Crystal record: VHf2TaC4 (R-3m)

The starting structure is that of TaC (Fm-3m), with 1/2 of the Ta replaced by Hf and 1/4 of the Ta replaced by V in one ordered arrangement.

How was it computed?
We optimised the atoms and lattice with plane-wave r2SCAN in our DFT code, keeping the symmetry. For comparison we relaxed it with PBEsol (our DFT code) and the machine-learned potential PET-OMAD-S.

Computing times, on virtual CPUs of a shared AMD EPYC server
Method | k-points | One run
r2SCAN (our DFT code) | 14×14×14 | 2.5 min on 1 CPU
r2SCAN (VASP) | 14×14×14 | not given
PBEsol (our DFT code) | 14×14×14 | 93 s on 1 CPU
r2SCAN+SOC (our DFT code) | 14×14×14 | 1.8 min on 4 CPUs
HLE17 (VASP) | 14×14×14 | not given
HSE06 (our DFT code) | 13×13×13 | 58 s on 16 CPUs
PET-OMAD-S | n/a | under 1 s on 1 CPU
One run is the wall time to compute the 8-atom cell from scratch, at fixed geometry with those k-points, plus any analysis of its bands, orbitals and charges, which differs between methods.

The formation energy's elemental references include diamond-cubic C. The density of states is a broadened average over interpolated bands, and can be 20% or more from the value at the Fermi level itself.

Where are the atoms?
The crystal is trigonal (R-3m). Its primitive cell in extended XYZ format, in Å:
8
Lattice="1.5853 2.7458 0 -1.5853 2.7458 0 0 -1.8306 10.2926" pbc="T T T"
C 0 0 3.882
C 0 3.661 6.411
C 0 1.831 9.145
C 0 1.831 1.147
V 0 0 0
Hf 0 3.661 2.469
Hf 0 0 7.824
Ta 0 1.831 5.146

What is known of its stability?
At 0 K, PBEsol finds no imaginary vibration at the zone centre.

What does the calculation predict?
Formation energy (eV/atom): r2SCAN gives −0.874, PBEsol gives −0.780, PET-OMAD-S gives −0.807
Volume per atom (Å³): r2SCAN gives 11.20, PBEsol gives 10.98, PET-OMAD-S gives 10.96
Bulk modulus (GPa): PBEsol gives 287, PET-OMAD-S gives 267
Density of states at E_F (states/eV per atom): r2SCAN gives 0.31, PBEsol gives 0.32
Shear modulus (GPa): PBEsol gives 208, PET-OMAD-S gives 181
Debye temperature from elasticity (K): PBEsol gives 616, PET-OMAD-S gives 575
Highest phonon at Γ (cm⁻¹): PBEsol gives 711, PET-OMAD-S gives 709

It has no band gap in r2SCAN. It has none in HSE06 either.